Relaxed structures: Li4CaCdGe2

In Li4CaCdGe2, one Ca atom in 4 was replaced by Sc or In. All runs used one cell of 32 atoms, in which the atoms and the lattice relaxed.

Li4CaCdGe2 (R-3m), relaxed in PBE (Quantum ESPRESSO):
{"group": "R-3m", "cell": {"a": 4.615, "c": 23.293}, "sites": [["Ca", "3a", 0, 0, 0], ["Cd", "3b", 0, 0, 0.5], ["Ge", "6c", 0, 0, 0.2546], ["Li", "6c", 0, 0, 0.1313], ["Li", "6c", 0, 0, 0.3874]]}

Sc substituting for Ca in Li4CaCdGe2 (R-3m), 1 in 4, relaxed in PBE (Quantum ESPRESSO):
{"group": "R-3m", "cell": {"a": 9.175, "c": 23.233}, "sites": [["Ca", "9e", 0, 0.5, 0], ["Cd", "3b", 0, 0, 0.5], ["Cd", "9d", 0, 0.5, 0.5], ["Ge", "6c", 0, 0, 0.2531], ["Ge", "18h", 0.0102, 0.5051, 0.7407], ["Li", "6c", 0, 0, 0.1279], ["Li", "6c", 0, 0, 0.3884], ["Li", "18h", 0.0004, 0.5002, 0.8685], ["Li", "18h", 0.0019, 0.501, 0.6132], ["Sc", "3a", 0, 0, 0]]}

In substituting for Ca in Li4CaCdGe2 (R-3m), 1 in 4, relaxed in PBE (Quantum ESPRESSO):
{"group": "R-3m", "cell": {"a": 9.243, "c": 22.889}, "sites": [["Ca", "9e", 0, 0.5, 0], ["Cd", "3b", 0, 0, 0.5], ["Cd", "9d", 0, 0.5, 0.5], ["Ge", "6c", 0, 0, 0.2552], ["Ge", "18h", 0.0055, 0.5028, 0.2525], ["In", "3a", 0, 0, 0], ["Li", "6c", 0, 0, 0.1268], ["Li", "6c", 0, 0, 0.3838], ["Li", "18h", 0.0046, 0.5023, 0.8681], ["Li", "18h", 0.0157, 0.5079, 0.617]]}
